Na2SnPbI6 (P4/m)

This crystal was built from CsSnI3 (P4/mbm) by replacing 50% of the Sn by Pb in an ordered pattern, then replacing Cs by Na.

We optimised the atoms and lattice with plane-wave PBE in Quantum ESPRESSO, keeping the symmetry. We then ran the hybrid HSEsol (VASP) on the result. For comparison we relaxed it with the machine-learned potential PET-OMAD-S and PBEsol (VASP).

Computing times, on virtual CPUs of a shared server
Method | k-points | One run
PBE (Quantum ESPRESSO) | 3×3×4 | 2 min on 2 CPUs
PBEsol (VASP) | 3×3×4 | not given
HSEsol (VASP) | 2×2×2 | not given
PET-OMAD-S | n/a | under 1 s on 1 CPU
One run is the wall time to compute the 10-atom cell from scratch, at fixed geometry with those k-points, plus any analysis of its bands, orbitals and charges, which differs between methods.

A machine-learned potential finds that this structure, once disturbed, distorts and gains at least 88 meV per atom. Spin-orbit coupling is left out of the properties listed below, though the crystal holds I and Pb. The formation energy's elemental references include the I2 molecule.

Tetragonal, P4/m (No. 83), with a = 8.578 Å, c = 6.234 Å
Pb 1d (1/2, 1/2, 1/2)
Sn 1b (0, 0, 1/2)
I 4k (0.160, 0.335, 1/2), 1c (1/2, 1/2, 0), 1a (0, 0, 0)
Na 2e (0, 1/2, 0)

Na has 8 I at 3.69 to 4.29 Å; Sn has 6 I at 3.12 to 3.18 Å; Pb has 6 I at 3.12 to 3.24 Å.

At 0 K, PET-OMAD-S finds it unstable, with imaginary vibration at the zone centre (down to 53i cm⁻¹).

Property | Method and value
Band gap (eV) | PBE gives 1.12, HSEsol gives 1.61, PBEsol gives 0.81
Formation energy (eV/atom) | PBE gives −0.868, PET-OMAD-S gives −0.872, PBEsol gives −0.894
Volume per atom (Å³) | PBE gives 45.87, PET-OMAD-S gives 42.72, PBEsol gives 43.06
Harmonic-mean electron mass (m_e) | PBE gives 0.153
Harmonic-mean hole mass (m_e) | PBE gives 0.17

In PBE the gap is direct; the valence edge is mainly I p and Sn s; the conduction edge is mainly Sn p and Pb p.